Crystal record: InBiTeSe (R3m)

This crystal was modelled from InBiTe2 (R-3m) by making a 1 + 1 superlattice of Te and Se (0001) planes ({111} on the underlying cubic axes).

r2SCAN: meta-GGA DFT (VASP), gave the structure
HSE06: hybrid DFT (VASP), relaxed for itself
PBEsol: plane-wave DFT (VASP), relaxed for itself

Computing times, on virtual CPUs of a shared Intel Xeon server
Method | k-points | One run
r2SCAN (VASP) | 8×8×8 | not given
r2SCAN (GPAW) | 8×8×8 | 4.7 min on 8 CPUs
PBEsol (VASP) | 8×8×8 | not given
r2SCAN+D3(BJ) (GPAW) | 8×8×8 | 4.6 min on 8 CPUs
HSEsol (VASP) | 4×4×4 | not given
HSE06 (VASP) | 4×4×4 | not given
One run is the wall time to compute the 4-atom cell from scratch, at fixed geometry with those k-points, plus any analysis of its bands, orbitals and charges, which differs between methods. Semilocal runs correct the energies, forces and stresses of HSE06 (VASP) for a coarse k-mesh, and a single run's time leaves them out.

Spin-orbit coupling is left out of the properties listed below, though the crystal holds Bi and Te. The HSE06 k-mesh is coarse, which can put its gap about 0.1 eV off.

The crystal is trigonal (R3m). Its primitive cell in extended XYZ format, in Å:
4
Lattice="4.4118 0 0 -2.2059 3.8207 0 0 -2.5471 7.3983" pbc="T T T"
In 2.206 -1.274 3.924
Se 0 0 5.572
Te 2.206 1.274 1.692
Bi 2.206 1.274 7.309

In has 3 Se at 3.03 and 3 Te at 3.39 Å; Bi has 3 Se at 3.08 and 3 Te at 3.11 Å.

Property | Method and value
Band gap (eV) | r2SCAN gives 0.15, HSE06 gives 0.34, PBEsol gives 0.00
Formation energy (eV/atom) | r2SCAN gives −0.358, HSE06 gives −0.334, PBEsol gives −0.307
Volume per atom (Å³) | r2SCAN gives 31.18, HSE06 gives 31.27, PBEsol gives 29.64
Bulk modulus (GPa) | r2SCAN gives 32, PBEsol gives 40
Harmonic-mean hole mass (m_e) | HSE06 gives 0.08
Shear modulus (GPa) | r2SCAN gives 21, PBEsol gives 24

The r2SCAN gap is so narrow that the bands may be crossed or inverted. Local-orbital BLYP in the program SIESTA disagrees on the volume per atom, giving 36.58 Å³.

At 0 K, PBEsol finds no imaginary vibration at the zone centre.